Relaxed structures: Al4As3Sb

In Al4As3Sb, a fraction x of the Al atoms was replaced by Ga. Every composition used one cell of 8 atoms with 4 of these sites, and the atoms and the lattice relaxed.

Al3GaAs3Sb (Pm), relaxed in PBEsol (VASP):
{"group": "Pm", "cell": {"a": 5.778, "b": 4.101, "c": 8.212, "beta": 90.07}, "sites": [["Al", "1a", 0.0105, 0, 0.2357], ["Al", "1b", 0.4706, 0.5, 0.5008], ["Al", "1b", 0.509, 0.5, 0.9995], ["As", "1a", 0.7496, 0, 0.0001], ["As", "1b", 0.2495, 0.5, 0.7587], ["As", "1b", 0.2515, 0.5, 0.241], ["Ga", "1a", 0.0078, 0, 0.7636], ["Sb", "1a", 0.7515, 0, 0.5005]]}

Al2Ga2As3Sb (Pmm2), relaxed in r2SCAN (VASP):
{"group": "Pmm2", "cell": {"a": 4.102, "b": 8.213, "c": 5.776}, "sites": [["Al", "2g", 0, 0.2356, 0.0097], ["As", "1a", 0, 0, 0.7506], ["As", "2h", 0.5, 0.2419, 0.2492], ["Ga", "1c", 0.5, 0, 0.508], ["Ga", "1d", 0.5, 0.5, 0.4737], ["Sb", "1b", 0, 0.5, 0.7499]]}

Al2Ga2As3Sb (Pmm2), relaxed in PBEsol (VASP):
{"group": "Pmm2", "cell": {"a": 4.1, "b": 8.203, "c": 5.769}, "sites": [["Al", "2g", 0, 0.2357, 0.0096], ["As", "1a", 0, 0, 0.7494], ["As", "2h", 0.5, 0.2419, 0.25], ["Ga", "1c", 0.5, 0, 0.5081], ["Ga", "1d", 0.5, 0.5, 0.4737], ["Sb", "1b", 0, 0.5, 0.7496]]}

AlGa3As3Sb (Pmm2), relaxed in r2SCAN (VASP):
{"group": "Pmm2", "cell": {"a": 4.096, "b": 8.196, "c": 5.771}, "sites": [["Al", "1c", 0.5, 0, 0.5092], ["As", "1a", 0, 0, 0.75], ["As", "2h", 0.5, 0.2419, 0.2509], ["Ga", "1d", 0.5, 0.5, 0.4728], ["Ga", "2g", 0, 0.2374, 0.0085], ["Sb", "1b", 0, 0.5, 0.7492]]}
